Relaxed structures: Pb4Sn2Te3Se3

In Pb4Sn2Te3Se3, every Pb atom was replaced by Zn or Ge. Each began in the structure of Pb4Sn2Te3Se3, and the atoms and the lattice relaxed within its symmetry.

Pb4Sn2Te3Se3 (C2/m), relaxed in r2SCAN (VASP):
{"group": "C2/m", "cell": {"a": 23.189, "b": 4.464, "c": 7.689, "beta": 109.26}, "sites": [["Pb", "4i", 0.085, 0.5, 0.912], ["Pb", "4i", 0.2426, 0, 0.2685], ["Se", "2d", 0, 0.5, 0.5], ["Se", "4i", 0.1578, 0.5, 0.3338], ["Sn", "4i", 0.0803, 0, 0.4188], ["Te", "2a", 0, 0, 0], ["Te", "4i", 0.1724, 0, 0.8297]]}

Pb4Sn2Te3Se3 (C2/m), relaxed in PBEsol (GPAW):
{"group": "C2/m", "cell": {"a": 22.817, "b": 4.4, "c": 7.568, "beta": 109.25}, "sites": [["Pb", "4i", 0.0855, 0.5, 0.9125], ["Pb", "4i", 0.242, 0, 0.2704], ["Se", "2d", 0, 0.5, 0.5], ["Se", "4i", 0.1569, 0.5, 0.3347], ["Sn", "4i", 0.0799, 0, 0.4201], ["Te", "2a", 0, 0, 0], ["Te", "4i", 0.1733, 0, 0.8301]]}

Pb4Sn2Te3Se3 (C2/m), relaxed in BEEF-vdW (VASP):
{"group": "C2/m", "cell": {"a": 23.559, "b": 4.537, "c": 7.835, "beta": 109.41}, "sites": [["Pb", "4i", 0.0851, 0.5, 0.2576], ["Pb", "4i", 0.243, 0, 0.2177], ["Se", "2d", 0, 0.5, 0.5], ["Se", "4i", 0.1589, 0.5, 0.9835], ["Sn", "4i", 0.0805, 0, 0.7417], ["Te", "2a", 0, 0, 0], ["Te", "4i", 0.1721, 0, 0.514]]}

Zn4Sn2Te3Se3 (C2/m), unstable to distortion according to a learned potential, relaxed in PBEsol (GPAW) (doubtful: the result may have an error that comes from the set-up or the analysis):
{"group": "C2/m", "cell": {"a": 20.854, "b": 4.048, "c": 7.465, "beta": 103.85}, "sites": [["Se", "2d", 0, 0.5, 0.5], ["Se", "4i", 0.1752, 0.5, 0.9252], ["Sn", "4i", 0.0832, 0, 0.7176], ["Te", "2a", 0, 0, 0], ["Te", "4i", 0.1619, 0, 0.4082], ["Zn", "4i", 0.0799, 0.5, 0.2676], ["Zn", "4i", 0.2134, 0, 0.1294]]}

Zn4Sn2Te3Se3 (C2/m), unstable to distortion according to a learned potential, relaxed in BEEF-vdW (VASP) (doubtful: the result may have an error that comes from the set-up or the analysis):
{"group": "C2/m", "cell": {"a": 21.533, "b": 4.178, "c": 7.757, "beta": 103.13}, "sites": [["Se", "2d", 0, 0.5, 0.5], ["Se", "4i", 0.1762, 0.5, 0.9201], ["Sn", "4i", 0.0817, 0, 0.7206], ["Te", "2a", 0, 0, 0], ["Te", "4i", 0.1613, 0, 0.3998], ["Zn", "4i", 0.0827, 0.5, 0.2738], ["Zn", "4i", 0.212, 0, 0.123]]}

Ge4Sn2Te3Se3 (C2/m), unstable to distortion according to a learned potential, relaxed in PBEsol (GPAW):
{"group": "C2/m", "cell": {"a": 21.531, "b": 4.132, "c": 7.223, "beta": 109.3}, "sites": [["Ge", "4i", 0.0882, 0.5, 0.9304], ["Ge", "4i", 0.2451, 0, 0.261], ["Se", "2d", 0, 0.5, 0.5], ["Se", "4i", 0.1686, 0.5, 0.3226], ["Sn", "4i", 0.0839, 0, 0.4238], ["Te", "2a", 0, 0, 0], ["Te", "4i", 0.1724, 0, 0.8513]]}

Ge4Sn2Te3Se3 (C2/m), unstable to distortion according to a learned potential, relaxed in BEEF-vdW (VASP):
{"group": "C2/m", "cell": {"a": 22.437, "b": 4.267, "c": 7.556, "beta": 108.22}, "sites": [["Ge", "4i", 0.0918, 0.5, 0.9461], ["Ge", "4i", 0.2358, 0, 0.2304], ["Se", "2d", 0, 0.5, 0.5], ["Se", "4i", 0.1633, 0.5, 0.3021], ["Sn", "4i", 0.0783, 0, 0.4154], ["Te", "2a", 0, 0, 0], ["Te", "4i", 0.1718, 0, 0.8462]]}
